Relaxed structures: CrRh

In CrRh, every Cr atom was replaced by Mn, Fe, Mo or W. Each began in the structure of CrRh, and the atoms and the lattice relaxed within its symmetry.

CrRh (Amm2), relaxed in r2SCAN:
{"group": "Amm2", "cell": {"a": 2.654, "b": 12.778, "c": 4.477}, "sites": [["Cr", "2a", 0, 0, 0.001], ["Cr", "4d", 0, 0.1493, 0.3056], ["Rh", "2b", 0.5, 0, 0.5069], ["Rh", "4e", 0.5, 0.1797, 0.8272]]}

MnRh (Pm-3m), spin-polarized, relaxed in PBEsol:
{"group": "Pm-3m", "cell": {"a": 2.988}, "sites": [["Mn", "1a", 0, 0, 0], ["Rh", "1b", 0.5, 0.5, 0.5]]}

FeRh (Pm-3m), spin-polarized, relaxed in PBEsol:
{"group": "Pm-3m", "cell": {"a": 2.966}, "sites": [["Fe", "1a", 0, 0, 0], ["Rh", "1b", 0.5, 0.5, 0.5]]}

MoRh (Amm2), unstable to distortion according to a learned potential, relaxed in PBEsol:
{"group": "Amm2", "cell": {"a": 2.735, "b": 13.39, "c": 4.731}, "sites": [["Mo", "2a", 0, 0, 0.9891], ["Mo", "4d", 0, 0.1548, 0.3186], ["Rh", "2b", 0.5, 0, 0.5041], ["Rh", "4e", 0.5, 0.174, 0.8215]]}

MoRh (Amm2), unstable to distortion according to a learned potential, relaxed in r2SCAN:
{"group": "Amm2", "cell": {"a": 2.758, "b": 13.534, "c": 4.728}, "sites": [["Mo", "2a", 0, 0, 0.9892], ["Mo", "4d", 0, 0.1526, 0.3164], ["Rh", "2b", 0.5, 0, 0.5081], ["Rh", "4e", 0.5, 0.1786, 0.8216]]}

WRh (Amm2), unstable to distortion according to a learned potential, relaxed in r2SCAN:
{"group": "Amm2", "cell": {"a": 2.768, "b": 13.615, "c": 4.736}, "sites": [["Rh", "2b", 0.5, 0, 0.5067], ["Rh", "4e", 0.5, 0.1794, 0.8211], ["W", "2a", 0, 0, 0.9859], ["W", "4d", 0, 0.153, 0.3193]]}

WRh (Amm2), held on the lattice of CrRh, relaxed in PBEsol:
{"group": "Amm2", "cell": {"a": 2.642, "b": 12.723, "c": 4.454}, "sites": [["Rh", "2b", 0.5, 0, 0.4812], ["Rh", "4e", 0.5, 0.1585, 0.8214], ["W", "2a", 0, 0, 0.992], ["W", "4d", 0, 0.1697, 0.3287]]}

WRh (Amm2), held on the lattice of CrRh, relaxed in r2SCAN:
{"group": "Amm2", "cell": {"a": 2.654, "b": 12.777, "c": 4.477}, "sites": [["Rh", "2b", 0.5, 0, 0.4827], ["Rh", "4e", 0.5, 0.1604, 0.8215], ["W", "2a", 0, 0, 0.9902], ["W", "4d", 0, 0.1676, 0.3287]]}
